Relaxed structures: AgAlTe2

In AgAlTe2, one Al atom in 10 was replaced by Cr, Ru or Au. All runs used one cell of 40 atoms, in which the atoms and the lattice relaxed.

Cr substituting for Al in AgAlTe2 (I-42d), 1 in 10, spin-polarized, relaxed in r2SCAN:
{"group": "I-4", "cell": {"a": 14.197, "c": 12.197}, "sites": [["Ag", "2a", 0, 0, 0], ["Ag", "2d", 0, 0.5, 0.75], ["Ag", "8g", 0.0972, 0.2965, 0.4957], ["Ag", "8g", 0.0995, 0.7989, 0.2475], ["Al", "2c", 0, 0.5, 0.25], ["Al", "8g", 0.1009, 0.3012, 0.9993], ["Al", "8g", 0.1019, 0.7995, 0.7537], ["Cr", "2b", 0, 0, 0.5], ["Te", "8g", 0.0416, 0.6446, 0.1236], ["Te", "8g", 0.0457, 0.1595, 0.8761], ["Te", "8g", 0.0543, 0.1396, 0.3694], ["Te", "8g", 0.0579, 0.6555, 0.626], ["Te", "8g", 0.2439, 0.2478, 0.1223]]}

Cr substituting for Al in AgAlTe2 (I-42d), 1 in 10, spin-polarized, relaxed in PBEsol:
{"group": "I-4", "cell": {"a": 14.012, "c": 12.134}, "sites": [["Ag", "2a", 0, 0, 0], ["Ag", "2d", 0, 0.5, 0.75], ["Ag", "8g", 0.0978, 0.2989, 0.4967], ["Ag", "8g", 0.0985, 0.7994, 0.2505], ["Al", "2c", 0, 0.5, 0.25], ["Al", "8g", 0.1006, 0.3, 0.9989], ["Al", "8g", 0.1019, 0.8002, 0.7517], ["Cr", "2b", 0, 0, 0.5], ["Te", "8g", 0.0435, 0.647, 0.1247], ["Te", "8g", 0.0469, 0.1561, 0.8745], ["Te", "8g", 0.0533, 0.1409, 0.3748], ["Te", "8g", 0.056, 0.6538, 0.6256], ["Te", "8g", 0.2458, 0.2482, 0.1227]]}

Cr substituting for Al in AgAlTe2 (I-42d), 1 in 10, spin-polarized, relaxed in r2SCAN+rVV10:
{"group": "I-4", "cell": {"a": 14.116, "c": 12.135}, "sites": [["Ag", "2a", 0, 0, 0], ["Ag", "2d", 0, 0.5, 0.75], ["Ag", "8g", 0.097, 0.2963, 0.4956], ["Ag", "8g", 0.0996, 0.7988, 0.2474], ["Al", "2c", 0, 0.5, 0.25], ["Al", "8g", 0.1009, 0.3012, 0.9993], ["Al", "8g", 0.1019, 0.7994, 0.7538], ["Cr", "2b", 0, 0, 0.5], ["Te", "8g", 0.0422, 0.6448, 0.1235], ["Te", "8g", 0.046, 0.1589, 0.8761], ["Te", "8g", 0.0539, 0.1398, 0.3694], ["Te", "8g", 0.0574, 0.6553, 0.626], ["Te", "8g", 0.2445, 0.248, 0.1222]]}

Cr substituting for Al in AgAlTe2 (I-42d), 1 in 10, spin-polarized, relaxed in HSE06:
{"group": "I-4", "cell": {"a": 14.197, "c": 12.245}, "sites": [["Ag", "2a", 0, 0, 0], ["Ag", "2d", 0, 0.5, 0.75], ["Ag", "8g", 0.0968, 0.2945, 0.496], ["Ag", "8g", 0.1008, 0.7984, 0.2455], ["Al", "2c", 0, 0.5, 0.25], ["Al", "8g", 0.1005, 0.3019, 0.9997], ["Al", "8g", 0.1015, 0.799, 0.7547], ["Cr", "2b", 0, 0, 0.5], ["Te", "8g", 0.0418, 0.6435, 0.1229], ["Te", "8g", 0.0453, 0.1606, 0.8771], ["Te", "8g", 0.0538, 0.1382, 0.3662], ["Te", "8g", 0.0585, 0.656, 0.6261], ["Te", "8g", 0.2429, 0.2477, 0.1222]]}

Cr substituting for Al in AgAlTe2 (I-42d), 1 in 10, spin-polarized, relaxed in HSE12:
{"group": "I-4", "cell": {"a": 14.189, "c": 12.225}, "sites": [["Ag", "2a", 0, 0, 0], ["Ag", "2d", 0, 0.5, 0.75], ["Ag", "8g", 0.0968, 0.2943, 0.496], ["Ag", "8g", 0.1012, 0.7983, 0.2451], ["Al", "2c", 0, 0.5, 0.25], ["Al", "8g", 0.1004, 0.302, 0.9998], ["Al", "8g", 0.1014, 0.7988, 0.7548], ["Cr", "2b", 0, 0, 0.5], ["Te", "8g", 0.0416, 0.6433, 0.1229], ["Te", "8g", 0.0452, 0.161, 0.8773], ["Te", "8g", 0.0538, 0.1381, 0.3655], ["Te", "8g", 0.0587, 0.6562, 0.6261], ["Te", "8g", 0.2426, 0.2476, 0.1222]]}

Ru substituting for Al in AgAlTe2 (I-42d), 1 in 10, spin-polarized, relaxed in r2SCAN:
{"group": "I-4", "cell": {"a": 14.201, "c": 12.122}, "sites": [["Ag", "2a", 0, 0, 0], ["Ag", "2d", 0, 0.5, 0.75], ["Ag", "8g", 0.0974, 0.7998, 0.251], ["Ag", "8g", 0.099, 0.2979, 0.4964], ["Al", "2c", 0, 0.5, 0.25], ["Al", "8g", 0.1007, 0.8009, 0.7509], ["Al", "8g", 0.1007, 0.3003, 0.9992], ["Ru", "2b", 0, 0, 0.5], ["Te", "8g", 0.0415, 0.6459, 0.125], ["Te", "8g", 0.0462, 0.1587, 0.8748], ["Te", "8g", 0.0532, 0.1374, 0.3771], ["Te", "8g", 0.0579, 0.6552, 0.625], ["Te", "8g", 0.2425, 0.2467, 0.1242]]}

Ru substituting for Al in AgAlTe2 (I-42d), 1 in 10, spin-polarized, relaxed in PBEsol:
{"group": "I-4", "cell": {"a": 13.995, "c": 12.119}, "sites": [["Ag", "2a", 0, 0, 0], ["Ag", "2d", 0, 0.5, 0.75], ["Ag", "8g", 0.0976, 0.7996, 0.2517], ["Ag", "8g", 0.0988, 0.2988, 0.4966], ["Al", "2c", 0, 0.5, 0.25], ["Al", "8g", 0.1007, 0.2999, 0.9986], ["Al", "8g", 0.1012, 0.8018, 0.7502], ["Ru", "2b", 0, 0, 0.5], ["Te", "8g", 0.0436, 0.6474, 0.1252], ["Te", "8g", 0.0474, 0.1558, 0.8741], ["Te", "8g", 0.0511, 0.1389, 0.3794], ["Te", "8g", 0.0557, 0.6541, 0.6253], ["Te", "8g", 0.245, 0.2476, 0.1238]]}

Ru substituting for Al in AgAlTe2 (I-42d), 1 in 10, spin-polarized, relaxed in r2SCAN+rVV10:
{"group": "I-4", "cell": {"a": 14.124, "c": 12.056}, "sites": [["Ag", "2a", 0, 0, 0], ["Ag", "2d", 0, 0.5, 0.75], ["Ag", "8g", 0.0974, 0.7998, 0.2511], ["Ag", "8g", 0.099, 0.298, 0.4962], ["Al", "2c", 0, 0.5, 0.25], ["Al", "8g", 0.1008, 0.8009, 0.7509], ["Al", "8g", 0.1009, 0.3003, 0.9991], ["Ru", "2b", 0, 0, 0.5], ["Te", "8g", 0.0418, 0.6462, 0.1249], ["Te", "8g", 0.0465, 0.1582, 0.8747], ["Te", "8g", 0.053, 0.1379, 0.3772], ["Te", "8g", 0.0573, 0.655, 0.625], ["Te", "8g", 0.2432, 0.247, 0.1242]]}

Au substituting for Al in AgAlTe2 (I-42d), 1 in 10, relaxed in r2SCAN:
{"group": "I-4", "cell": {"a": 14.225, "c": 12.142}, "sites": [["Ag", "2a", 0, 0, 0], ["Ag", "2d", 0, 0.5, 0.75], ["Ag", "8g", 0.0984, 0.2976, 0.4956], ["Ag", "8g", 0.0985, 0.7984, 0.2474], ["Al", "2c", 0, 0.5, 0.25], ["Al", "8g", 0.1019, 0.3007, 0.9986], ["Al", "8g", 0.1023, 0.8004, 0.7521], ["Au", "2b", 0, 0, 0.5], ["Te", "8g", 0.0406, 0.6448, 0.1231], ["Te", "8g", 0.0455, 0.1592, 0.8753], ["Te", "8g", 0.0545, 0.1438, 0.3692], ["Te", "8g", 0.0575, 0.6555, 0.6257], ["Te", "8g", 0.2448, 0.2481, 0.1229]]}

Au substituting for Al in AgAlTe2 (I-42d), 1 in 10, relaxed in PBEsol:
{"group": "I-4", "cell": {"a": 14.026, "c": 12.134}, "sites": [["Ag", "2a", 0, 0, 0], ["Ag", "2d", 0, 0.5, 0.75], ["Ag", "8g", 0.0983, 0.2981, 0.4963], ["Ag", "8g", 0.0987, 0.798, 0.2473], ["Al", "2c", 0, 0.5, 0.25], ["Al", "8g", 0.102, 0.3003, 0.9984], ["Al", "8g", 0.1026, 0.8012, 0.7514], ["Au", "2b", 0, 0, 0.5], ["Te", "8g", 0.0429, 0.646, 0.1228], ["Te", "8g", 0.0468, 0.1564, 0.8748], ["Te", "8g", 0.0526, 0.1455, 0.3707], ["Te", "8g", 0.0553, 0.6544, 0.6259], ["Te", "8g", 0.2471, 0.2492, 0.1231]]}

Au substituting for Al in AgAlTe2 (I-42d), 1 in 10, relaxed in r2SCAN+rVV10:
{"group": "I-4", "cell": {"a": 14.148, "c": 12.073}, "sites": [["Ag", "2a", 0, 0, 0], ["Ag", "2d", 0, 0.5, 0.75], ["Ag", "8g", 0.0983, 0.2977, 0.4956], ["Ag", "8g", 0.0987, 0.7983, 0.2472], ["Al", "2c", 0, 0.5, 0.25], ["Al", "8g", 0.1021, 0.3006, 0.9986], ["Al", "8g", 0.1023, 0.8006, 0.752], ["Au", "2b", 0, 0, 0.5], ["Te", "8g", 0.041, 0.645, 0.1229], ["Te", "8g", 0.0458, 0.1586, 0.8753], ["Te", "8g", 0.0541, 0.1441, 0.3693], ["Te", "8g", 0.057, 0.6553, 0.6258], ["Te", "8g", 0.2454, 0.2483, 0.1229]]}

Au substituting for Al in AgAlTe2 (I-42d), 1 in 10, relaxed in HSE06:
{"group": "I-4", "cell": {"a": 14.266, "c": 12.1}, "sites": [["Ag", "2a", 0, 0, 0], ["Ag", "2d", 0, 0.5, 0.75], ["Ag", "8g", 0.0987, 0.799, 0.2492], ["Ag", "8g", 0.0991, 0.3001, 0.4961], ["Al", "2c", 0, 0.5, 0.25], ["Al", "8g", 0.1018, 0.2998, 0.9984], ["Al", "8g", 0.1021, 0.8003, 0.7506], ["Au", "2b", 0, 0, 0.5], ["Te", "8g", 0.0391, 0.6455, 0.1244], ["Te", "8g", 0.045, 0.1594, 0.8743], ["Te", "8g", 0.0558, 0.1445, 0.3716], ["Te", "8g", 0.0587, 0.6552, 0.6254], ["Te", "8g", 0.2436, 0.2469, 0.1231]]}
